Relaxed structures: BeCd3Se4

In BeCd3Se4, a fraction x of the Se atoms was replaced by Te. Every composition used one cell of 8 atoms with 4 of these sites, and the atoms and the lattice relaxed.

BeCd3Se4 (P-43m), relaxed in PBEsol+D3(BJ) (VASP):
{"group": "P-43m", "cell": {"a": 5.78}, "sites": [["Be", "1a", 0, 0, 0], ["Cd", "3c", 0, 0.5, 0.5], ["Se", "4e", 0.2233, 0.2233, 0.2233]]}

BeCd3Se4 (P-43m), relaxed in BEEF-vdW (VASP):
{"group": "P-43m", "cell": {"a": 5.976}, "sites": [["Be", "1a", 0, 0, 0], ["Cd", "3c", 0, 0.5, 0.5], ["Se", "4e", 0.2221, 0.2221, 0.2221]]}

BeCd3TeSe3 (R3m), relaxed in BEEF-vdW (VASP):
{"group": "R3m", "cell": {"a": 8.571, "c": 10.651}, "sites": [["Be", "3a", 0, 0, 0.9864], ["Cd", "9b", 0.1705, 0.3409, 0.3392], ["Se", "9b", 0.185, 0.37, 0.5913], ["Te", "3a", 0, 0, 0.222]]}

BeCd3Te2Se2 (Cmm2), relaxed in PBEsol+D3(BJ) (VASP):
{"group": "Cmm2", "cell": {"a": 8.412, "b": 8.561, "c": 5.96}, "sites": [["Be", "2a", 0, 0, 0.9741], ["Cd", "2b", 0, 0.5, 0.9921], ["Cd", "4c", 0.25, 0.25, 0.5204], ["Se", "4d", 0.2252, 0, 0.7729], ["Te", "4e", 0, 0.2247, 0.2236]]}

BeCd3Te2Se2 (Cmm2), relaxed in BEEF-vdW (VASP):
{"group": "Cmm2", "cell": {"a": 8.717, "b": 8.857, "c": 6.182}, "sites": [["Be", "2a", 0, 0, 0.9719], ["Cd", "2b", 0, 0.5, 0.9956], ["Cd", "4c", 0.25, 0.25, 0.5192], ["Se", "4d", 0.2231, 0, 0.7745], ["Te", "4e", 0, 0.2235, 0.2226]]}

BeCd3Te3Se (R3m), relaxed in BEEF-vdW (VASP):
{"group": "R3m", "cell": {"a": 8.96, "c": 10.858}, "sites": [["Be", "3a", 0, 0, 0.0148], ["Cd", "9b", 0.0077, 0.5039, 0.9943], ["Se", "3a", 0, 0, 0.2256], ["Te", "9b", 0.1837, 0.3674, 0.5922]]}

BeCd3Te4 (P-43m), relaxed in BEEF-vdW (VASP):
{"group": "P-43m", "cell": {"a": 6.421}, "sites": [["Be", "1a", 0, 0, 0], ["Cd", "3c", 0, 0.5, 0.5], ["Te", "4e", 0.2259, 0.2259, 0.2259]]}
